Relaxed structures: SnGe2C

One point defect at a time was put into SnGe2C: Ge vacancy (next to 1 C); Ge vacancy (next to 4 Ge); Sn vacancy. The perfect cell has 32 atoms. Its lattice was held, and the atoms relaxed.

SnGe2C (P-6m2), relaxed in r2SCAN:
{"group": "P-6m2", "cell": {"a": 3.779, "c": 12.554}, "sites": [["C", "2g", 0, 0, 0.3298], ["Ge", "2g", 0, 0, 0.171], ["Ge", "2h", "1/3", "2/3", 0.0966], ["Sn", "2i", "2/3", "1/3", 0.3853]]}

SnGe2C (P-6m2), relaxed in PBEsol:
{"group": "P-6m2", "cell": {"a": 3.767, "c": 12.54}, "sites": [["C", "2g", 0, 0, 0.3309], ["Ge", "2g", 0, 0, 0.1722], ["Ge", "2h", "1/3", "2/3", 0.0966], ["Sn", "2i", "2/3", "1/3", 0.3858]]}

SnGe2C (P-6m2), relaxed in r2SCAN+D3(BJ):
{"group": "P-6m2", "cell": {"a": 3.763, "c": 12.506}, "sites": [["C", "2g", 0, 0, 0.3301], ["Ge", "2g", 0, 0, 0.1711], ["Ge", "2h", "1/3", "2/3", 0.0965], ["Sn", "2i", "2/3", "1/3", 0.3855]]}

A neutral Ge vacancy (next to 1 C) in SnGe2C (P-6m2), 32-atom cell, spin-polarized, relaxed in r2SCAN (doubtful: the result may have an error that comes from the set-up or the analysis):
{"group": "P3m1", "cell": {"a": 7.558, "c": 12.554}, "sites": [["C", "1a", 0, 0, 0.3449], ["C", "1a", 0, 0, 0.6667], ["C", "3d", 0.0002, 0.5001, 0.6707], ["C", "3d", 0.0007, 0.5003, 0.3273], ["Ge", "1a", 0, 0, 0.8243], ["Ge", "1c", "2/3", "1/3", 0.0984], ["Ge", "1c", "2/3", "1/3", 0.9054], ["Ge", "3d", 0.0006, 0.5003, 0.8288], ["Ge", "3d", 0.005, 0.5025, 0.1685], ["Ge", "3d", 0.1454, 0.2907, 0.1008], ["Ge", "3d", 0.1659, 0.3319, 0.907], ["Sn", "1b", "1/3", "2/3", 0.3837], ["Sn", "1b", "1/3", "2/3", 0.6143], ["Sn", "3d", 0.3318, 0.1659, 0.3811], ["Sn", "3d", 0.3347, 0.1673, 0.6124]]}

A neutral Ge vacancy (next to 1 C) in SnGe2C (P-6m2), 32-atom cell, spin-polarized, relaxed in PBEsol (doubtful):
{"group": "P3m1", "cell": {"a": 7.534, "c": 12.54}, "sites": [["C", "1a", 0, 0, 0.3293], ["C", "1a", 0, 0, 0.6639], ["C", "3d", 0.0009, 0.5004, 0.6703], ["C", "3d", 0.001, 0.5005, 0.3273], ["Ge", "1a", 0, 0, 0.8204], ["Ge", "1c", "2/3", "1/3", 0.0995], ["Ge", "1c", "2/3", "1/3", 0.9073], ["Ge", "3d", 0.0049, 0.5024, 0.8274], ["Ge", "3d", 0.0148, 0.5074, 0.1691], ["Ge", "3d", 0.128, 0.2559, 0.1082], ["Ge", "3d", 0.1638, 0.3277, 0.9125], ["Sn", "1b", "1/3", "2/3", 0.3842], ["Sn", "1b", "1/3", "2/3", 0.6139], ["Sn", "3d", 0.3261, 0.163, 0.3784], ["Sn", "3d", 0.3351, 0.1675, 0.6099]]}

A neutral Ge vacancy (next to 1 C) in SnGe2C (P-6m2), 32-atom cell, spin-polarized, relaxed in r2SCAN+D3(BJ) (doubtful: the result may have an error that comes from the set-up or the analysis):
{"group": "P3m1", "cell": {"a": 7.527, "c": 12.506}, "sites": [["C", "1a", 0, 0, 0.3441], ["C", "1a", 0, 0, 0.6664], ["C", "3d", 0.0002, 0.5001, 0.6704], ["C", "3d", 0.0006, 0.5003, 0.3278], ["Ge", "1a", 0, 0, 0.8243], ["Ge", "1c", "2/3", "1/3", 0.0984], ["Ge", "1c", "2/3", "1/3", 0.9054], ["Ge", "3d", 0.0005, 0.5003, 0.8287], ["Ge", "3d", 0.0048, 0.5024, 0.1688], ["Ge", "3d", 0.1459, 0.2918, 0.1009], ["Ge", "3d", 0.166, 0.3321, 0.907], ["Sn", "1b", "1/3", "2/3", 0.3841], ["Sn", "1b", "1/3", "2/3", 0.6141], ["Sn", "3d", 0.3319, 0.1659, 0.3813], ["Sn", "3d", 0.3346, 0.1673, 0.6121]]}

A neutral Ge vacancy (next to 4 Ge) in SnGe2C (P-6m2), 32-atom cell, relaxed in r2SCAN:
{"group": "P3m1", "cell": {"a": 7.558, "c": 12.554}, "sites": [["C", "1b", "1/3", "2/3", 0.3268], ["C", "1b", "1/3", "2/3", 0.6713], ["C", "3d", 0.331, 0.1655, 0.3279], ["C", "3d", 0.3333, 0.1667, 0.6694], ["Ge", "1a", 0, 0, 0.9334], ["Ge", "1b", "1/3", "2/3", 0.1676], ["Ge", "1b", "1/3", "2/3", 0.829], ["Ge", "3d", 0.295, 0.1475, 0.1703], ["Ge", "3d", 0.3144, 0.1572, 0.827], ["Ge", "3d", 0.503, 0.0061, 0.0973], ["Ge", "3d", 0.5032, 0.0064, 0.9037], ["Sn", "1c", "2/3", "1/3", 0.3801], ["Sn", "1c", "2/3", "1/3", 0.6126], ["Sn", "3d", 0.1665, 0.3331, 0.6138], ["Sn", "3d", 0.1672, 0.3343, 0.3848]]}

A neutral Ge vacancy (next to 4 Ge) in SnGe2C (P-6m2), 32-atom cell, relaxed in PBEsol:
{"group": "P3m1", "cell": {"a": 7.534, "c": 12.54}, "sites": [["C", "1b", "1/3", "2/3", 0.3268], ["C", "1b", "1/3", "2/3", 0.6709], ["C", "3d", 0.3288, 0.1644, 0.3273], ["C", "3d", 0.3326, 0.1663, 0.6689], ["Ge", "1a", 0, 0, 0.9396], ["Ge", "1b", "1/3", "2/3", 0.1677], ["Ge", "1b", "1/3", "2/3", 0.8286], ["Ge", "3d", 0.276, 0.138, 0.1693], ["Ge", "3d", 0.3116, 0.1558, 0.8266], ["Ge", "3d", 0.5038, 0.0077, 0.9047], ["Ge", "3d", 0.5063, 0.0125, 0.0985], ["Sn", "1c", "2/3", "1/3", 0.3768], ["Sn", "1c", "2/3", "1/3", 0.6118], ["Sn", "3d", 0.1667, 0.3334, 0.6133], ["Sn", "3d", 0.167, 0.3341, 0.385]]}

A neutral Ge vacancy (next to 4 Ge) in SnGe2C (P-6m2), 32-atom cell, relaxed in r2SCAN+D3(BJ):
{"group": "P3m1", "cell": {"a": 7.527, "c": 12.506}, "sites": [["C", "1b", "1/3", "2/3", 0.3269], ["C", "1b", "1/3", "2/3", 0.6711], ["C", "3d", 0.3307, 0.1653, 0.328], ["C", "3d", 0.3332, 0.1666, 0.6692], ["Ge", "1a", 0, 0, 0.9345], ["Ge", "1b", "1/3", "2/3", 0.1675], ["Ge", "1b", "1/3", "2/3", 0.8291], ["Ge", "3d", 0.2929, 0.1465, 0.1699], ["Ge", "3d", 0.3143, 0.1571, 0.8271], ["Ge", "3d", 0.5032, 0.0064, 0.9039], ["Ge", "3d", 0.5033, 0.0066, 0.0974], ["Sn", "1c", "2/3", "1/3", 0.3798], ["Sn", "1c", "2/3", "1/3", 0.6123], ["Sn", "3d", 0.1666, 0.3331, 0.6136], ["Sn", "3d", 0.1672, 0.3344, 0.3851]]}

A neutral Sn vacancy in SnGe2C (P-6m2), 32-atom cell, spin-polarized, relaxed in r2SCAN (doubtful: the result may have an error that comes from the set-up or the analysis):
{"group": "P3m1", "cell": {"a": 7.558, "c": 12.554}, "sites": [["C", "1a", 0, 0, 0.3318], ["C", "1a", 0, 0, 0.6718], ["C", "3d", 0.0013, 0.5007, 0.6683], ["C", "3d", 0.5204, 0.0409, 0.3283], ["Ge", "1a", 0, 0, 0.1748], ["Ge", "1a", 0, 0, 0.8291], ["Ge", "1c", "2/3", "1/3", 0.0917], ["Ge", "1c", "2/3", "1/3", 0.9005], ["Ge", "3d", 0.0023, 0.5011, 0.8244], ["Ge", "3d", 0.1669, 0.3337, 0.0995], ["Ge", "3d", 0.1673, 0.3347, 0.9058], ["Ge", "3d", 0.501, 0.0019, 0.1781], ["Sn", "1b", "1/3", "2/3", 0.5917], ["Sn", "3d", 0.3336, 0.1668, 0.3881], ["Sn", "3d", 0.3353, 0.1676, 0.6151]]}

A neutral Sn vacancy in SnGe2C (P-6m2), 32-atom cell, spin-polarized, relaxed in PBEsol (doubtful: the result may have an error that comes from the set-up or the analysis):
{"group": "P3m1", "cell": {"a": 7.534, "c": 12.54}, "sites": [["C", "1a", 0, 0, 0.333], ["C", "1a", 0, 0, 0.6707], ["C", "3d", 0.0022, 0.5011, 0.6664], ["C", "3d", 0.5201, 0.0402, 0.3302], ["Ge", "1a", 0, 0, 0.176], ["Ge", "1a", 0, 0, 0.8278], ["Ge", "1c", "2/3", "1/3", 0.0925], ["Ge", "1c", "2/3", "1/3", 0.9009], ["Ge", "3d", 0.0021, 0.501, 0.8224], ["Ge", "3d", 0.1667, 0.3334, 0.0996], ["Ge", "3d", 0.1676, 0.3352, 0.9056], ["Ge", "3d", 0.5004, 0.0008, 0.1808], ["Sn", "1b", "1/3", "2/3", 0.5878], ["Sn", "3d", 0.3332, 0.1666, 0.3888], ["Sn", "3d", 0.3353, 0.1677, 0.6147]]}

A neutral Sn vacancy in SnGe2C (P-6m2), 32-atom cell, spin-polarized, relaxed in r2SCAN+D3(BJ) (doubtful: the result may have an error that comes from the set-up or the analysis):
{"group": "P3m1", "cell": {"a": 7.527, "c": 12.506}, "sites": [["C", "1c", "2/3", "1/3", 0.332], ["C", "1c", "2/3", "1/3", 0.6718], ["C", "3d", 0.1658, 0.3316, 0.6678], ["C", "3d", 0.1862, 0.3725, 0.3291], ["Ge", "1b", "1/3", "2/3", 0.0919], ["Ge", "1b", "1/3", "2/3", 0.9005], ["Ge", "1c", "2/3", "1/3", 0.1747], ["Ge", "1c", "2/3", "1/3", 0.8292], ["Ge", "3d", 0.1654, 0.3308, 0.8241], ["Ge", "3d", 0.1674, 0.3348, 0.1785], ["Ge", "3d", 0.3319, 0.1659, 0.9059], ["Ge", "3d", 0.3328, 0.1664, 0.0993], ["Sn", "1a", 0, 0, 0.5899], ["Sn", "3d", 0.0018, 0.5009, 0.615], ["Sn", "3d", 0.5001, 0.0001, 0.3884]]}
